Computed properties of Ti2HfZn3 (P4/mmm)

Ti2HfZn3 was modelled from Ti2NbZn3 (P4/mmm) by replacing Nb by Hf.

The DFT code relaxed the cell in r2SCAN, with the DFT code's soft PAW datasets, plane waves to 500 eV, Gaussian smearing of 0.1 eV. A copy was also relaxed with PBEsol.

Computing times, on virtual CPUs of a shared AMD EPYC server
Method | k-points | One run
r2SCAN | 14×14×4 | 52 s on 1 CPU
PBEsol | 14×14×4 | 36 s on 1 CPU
r2SCAN+SOC | 14×14×4 | 1.7 min on 2 CPUs
HSE06 | 13×13×4 | 55 s on 8 CPUs
PBEsol+DMFT (w2dynamics) | 14×14×6 | not given
One run is the wall time to compute the 6-atom cell from scratch, at fixed geometry with those k-points, plus any analysis of its bands, orbitals and charges, which differs between methods. DMFT's k-points and times are for primitive cells, which can have fewer atoms, and one run covers its bands and all the iterations of its loop.

The cell's proportions changed by 37% as it relaxed.

{"space_group": "P4/mmm (No. 123)", "abc_angstrom": [3.177, 3.177, 9.521], "angles": [90, 90, 90], "sites": [["Ti", "2g", 0, 0, 0.3401], ["Zn", "1d", 0.5, 0.5, 0.5], ["Zn", "2h", 0.5, 0.5, 0.1826], ["Hf", "1a", 0, 0, 0]]}

Property | r2SCAN | PBEsol
Formation energy (eV/atom) | −0.230 | −0.212
Volume per atom (Å³) | 16.02 | 15.68
Bulk modulus (GPa) | n/a | 127
Shear modulus (GPa) | n/a | 51
Highest TO phonon at Γ (cm⁻¹) | n/a | 247

It has no band gap in r2SCAN. It has none in HSE06 either. The machine-learned potential SevenNet-0 has no result, as it relaxes the crystal to another structure. Dynamical mean-field theory (PBEsol+DMFT in w2dynamics; U = 3.7 eV and J = 0.57 eV on Ti d) describes the paramagnet at 600 K. Such results depend on U and J. The paramagnet is a Fermi liquid. It has a mass enhancement of 1.2 and no large unscreened d moment.

At 0 K, PBEsol finds no imaginary vibration at the zone centre.